Crystal record: HfTi3Zr8N4 (C2/m)

HfTi3Zr8N4 was derived from HfZr2N (Immm) by replacing 75% of the Hf by Ti in an ordered pattern.

How was it computed?
We optimised the atoms and lattice with plane-wave r2SCAN in VASP, keeping the symmetry. For comparison we relaxed it with PBEsol (GPAW) and the machine-learned potential SevenNet-l3i5.

Computing times, on virtual CPUs of a shared Intel Xeon server
Method | k-points | One run
r2SCAN (VASP) | 6×4×4 | not given
PBEsol (GPAW) | 6×4×4 | 11 min on 8 CPUs
SevenNet-l3i5 | n/a | under 1 s on 1 CPU
One run is the wall time to compute the 16-atom cell from scratch, at fixed geometry with those k-points, plus any analysis of its bands, orbitals and charges, which differs between methods.

The density of states is a broadened average over interpolated bands, and can be 20% or more from the value at the Fermi level itself.

Where are the atoms?
Monoclinic, C2/m (No. 12), with a = 10.827 Å, b = 9.940 Å, c = 5.331 Å, β = 106.1°
N 4i (0.1234, 0, 0.873), 4i (0.3697, 0, 0.611)
Zr 4g (0, 0.154, 0), 8j (0.2527, 0.346, 0.254), 4h (0, 0.346, 1/2)
Ti 4i (0.2490, 0, 0.243), 2c (0, 0, 1/2)
Hf 2b (0, 1/2, 0)

What is known of its stability?
At 0 K, SevenNet-l3i5 finds no imaginary vibration in a supercell of 32 atoms. Its r2SCAN energy of mixing from HfZr2N and TiZr2N in the Immm structure is +7 meV/atom.

What does the calculation predict?
Formation energy (eV/atom): r2SCAN gives −1.059, PBEsol gives −1.032, SevenNet-l3i5 gives −0.960
Volume per atom (Å³): r2SCAN gives 17.23, PBEsol gives 16.72, SevenNet-l3i5 gives 17.20
Bulk modulus (GPa): SevenNet-l3i5 gives 131
Density of states within 0.4 eV of E_F (states/eV per atom): r2SCAN gives 0.63, PBEsol gives 0.70

It has no band gap in r2SCAN, and the states at the Fermi level are mainly Zr d and Ti d.